Relaxed structures: Re2MoO9

A uniaxial stress strained Re2MoO9 along [110]. Positive strain is tensile. The atoms and the rest of the lattice relaxed, so that the only stress is the imposed one.

Re2MoO9 (P4/mmm), unstable to distortion according to a learned potential, relaxed in r2SCAN (VASP):
{"group": "P4/mmm", "cell": {"a": 3.772, "c": 11.328}, "sites": [["Mo", "1a", 0, 0, 0], ["O", "1b", 0, 0, 0.5], ["O", "2f", 0, 0.5, 0], ["O", "2g", 0, 0, 0.1694], ["O", "4i", 0, 0.5, 0.3345], ["Re", "2g", 0, 0, 0.3332]]}

Re2MoO9 (P4/mmm), -1% uniaxial strain along [110], relaxed in PBE (VASP):
{"group": "Cmmm", "cell": {"a": 5.319, "b": 5.408, "c": 11.415}, "sites": [["Mo", "2a", 0, 0, 0], ["O", "2d", 0, 0, 0.5], ["O", "4e", 0.25, 0.25, 0], ["O", "4k", 0, 0, 0.1693], ["O", "8m", 0.25, 0.25, 0.3345], ["Re", "4k", 0, 0, 0.3332]]}

Re2MoO9 (P4/mmm), -2% uniaxial strain along [110], relaxed in PBE (VASP):
{"group": "Cmmm", "cell": {"a": 5.266, "b": 5.444, "c": 11.418}, "sites": [["Mo", "2a", 0, 0, 0], ["O", "2d", 0, 0, 0.5], ["O", "4e", 0.25, 0.25, 0], ["O", "4k", 0, 0, 0.1693], ["O", "8m", 0.25, 0.25, 0.3345], ["Re", "4k", 0, 0, 0.3332]]}

Re2MoO9 (P4/mmm), -3% uniaxial strain along [110], relaxed in PBE (VASP):
{"group": "Cmmm", "cell": {"a": 5.212, "b": 5.48, "c": 11.421}, "sites": [["Mo", "2a", 0, 0, 0], ["O", "2d", 0, 0, 0.5], ["O", "4e", 0.25, 0.25, 0], ["O", "4k", 0, 0, 0.1693], ["O", "8m", 0.25, 0.25, 0.3345], ["Re", "4k", 0, 0, 0.3332]]}

Re2MoO9 (P4/mmm), -3% uniaxial strain along [110], relaxed in r2SCAN (VASP):
{"group": "Cmmm", "cell": {"a": 5.174, "b": 5.44, "c": 11.337}, "sites": [["Mo", "2a", 0, 0, 0], ["O", "2d", 0, 0, 0.5], ["O", "4e", 0.25, 0.25, 0], ["O", "4k", 0, 0, 0.1694], ["O", "8m", 0.25, 0.25, 0.3345], ["Re", "4k", 0, 0, 0.3332]]}

Re2MoO9 (P4/mmm), -3% uniaxial strain along [110], other dimensions held, relaxed in PBE (VASP):
{"group": "Cmmm", "cell": {"a": 5.212, "b": 5.373, "c": 11.412}, "sites": [["Mo", "2a", 0, 0, 0], ["O", "2d", 0, 0, 0.5], ["O", "4e", 0.25, 0.25, 0], ["O", "4k", 0, 0, 0.1692], ["O", "8m", 0.25, 0.25, 0.3345], ["Re", "4k", 0, 0, 0.3331]]}
